Hexagonal TaV4N5 from first principles

This crystal was modelled from TaNb4N5 (P-6m2; itself made from NbN by substitution) by replacing Nb by V.

PBEsol: plane-wave DFT (VASP), gave the structure
PET-OMat-S: machine-learned potential, relaxed for itself

Computing times, on virtual CPUs of a shared server
Method | k-points | One run
PBEsol (VASP) | 14×14×3 | 2.8 min on 1 CPU
MS2 (VASP) | 14×14×3 | 4.3 min on 2 CPUs
PET-OMat-S | n/a | under 1 s on 1 CPU
One run is the wall time to compute the 10-atom cell from scratch, at fixed geometry with those k-points, plus any analysis of its bands, orbitals and charges, which differs between methods.

The density of states is a broadened average over interpolated bands, and can be 20% or more from the value at the Fermi level itself. The orbitals' densities at the program's own Fermi level add up to more than the PBEsol density of states. Two such values in three are over 10% too low, and some by half.

Property | PBEsol | PET-OMat-S
Formation energy (eV/atom) | −1.349 | −1.186
Volume per atom (Å³) | 8.87 | 9.12
Bulk modulus (GPa) | n/a | 346
Density of states at E_F (states/eV per atom) | 0.14 | n/a

It has no band gap in PBEsol, and the states at the Fermi level are mainly V d.

At 0 K, PET-OMat-S finds no imaginary vibration in a supercell of 40 atoms.

The crystal is hexagonal (P-6m2). Its primitive cell in JSON:
{"lattice_angstrom": [[-2.7682, 0.0, 0.0], [1.3841, -2.3974, 0.0], [0.0, 0.0, 13.3701]], "species": ["N", "N", "N", "N", "N", "V", "V", "V", "V", "Ta"], "fractional": [[0.3333, 0.6667, 0.8895], [0.3333, 0.6667, 0.1105], [0.3333, 0.6667, 0.3048], [0.3333, 0.6667, 0.5], [0.3333, 0.6667, 0.6952], [0.6667, 0.3333, 0.2076], [0.6667, 0.3333, 0.4025], [0.6667, 0.3333, 0.5975], [0.6667, 0.3333, 0.7924], [0.6667, 0.3333, 0.0]]}